Relaxed structures: AlCu

The outermost plane of Al on both faces of a (11-20) film of AlCu was replaced by Ga, In or Sn. The film has 14 atoms in its cell. They relaxed, at the in-plane lattice that an earlier step gave it.

A (11-20) film of AlCu, about 10 Å thick, relaxed in PBEsol (VASP):
14
Lattice="4.0386 0 0 0 4.7683 0 0 0 21.2823" pbc="T T F"
Al 0 2.361 6.468
Cu 2.019 1.033 6.932
Al 0 4.713 7.76
Cu 2.019 3.297 7.872
Al 0 2.304 9.216
Cu 2.019 0.709 9.373
Cu 2.019 3.081 10.641
Al 0 4.644 10.641
Cu 2.019 0.709 11.91
Al 0 2.304 12.066
Cu 2.019 3.297 13.41
Al 0 4.713 13.522
Cu 2.019 1.033 14.35
Al 0 2.361 14.815

A (11-20) film of AlCu, about 10 Å thick, with Ga for the outermost Al, relaxed in PBEsol (VASP) (doubtful):
14
Lattice="4.0386 0 0 0 4.7683 0 0 0 21.3487" pbc="T T F"
Ga 0 2.354 6.496
Cu 2.019 1.047 6.977
Al 0 4.693 7.758
Cu 2.019 3.299 7.979
Al 0 2.298 9.254
Cu 2.019 0.722 9.401
Cu 2.019 3.088 10.674
Al 0 4.642 10.674
Cu 2.019 0.722 11.948
Al 0 2.298 12.095
Cu 2.019 3.299 13.37
Al 0 4.693 13.591
Cu 2.019 1.047 14.372
Ga 0 2.354 14.853

A (11-20) film of AlCu, about 10 Å thick, with In for the outermost Al, relaxed in PBEsol (VASP):
14
Lattice="4.0386 0 0 0 4.7683 0 0 0 21.3487" pbc="T T F"
In 0 2.459 6.011
Cu 2.019 0.986 6.966
Al 0 4.695 7.807
Cu 2.019 3.272 8.029
Al 0 2.285 9.197
Cu 2.019 0.729 9.394
Cu 2.019 3.061 10.674
Al 0 4.643 10.674
Cu 2.019 0.729 11.955
Al 0 2.285 12.152
Cu 2.019 3.272 13.32
Al 0 4.695 13.542
Cu 2.019 0.986 14.383
In 0 2.459 15.337

A (11-20) film of AlCu, about 10 Å thick, with Sn for the outermost Al, relaxed in PBEsol (VASP):
14
Lattice="4.0386 0 0 0 4.7683 0 0 0 21.3487" pbc="T T F"
Sn 0 2.491 6.052
Cu 2.019 1.077 7.043
Al 0 4.722 7.741
Cu 2.019 3.32 8.031
Al 0 2.242 9.157
Cu 2.019 0.651 9.429
Cu 2.019 2.969 10.674
Al 0 4.582 10.674
Cu 2.019 0.651 11.919
Al 0 2.242 12.191
Cu 2.019 3.32 13.318
Al 0 4.722 13.608
Cu 2.019 1.077 14.306
Sn 0 2.491 15.296
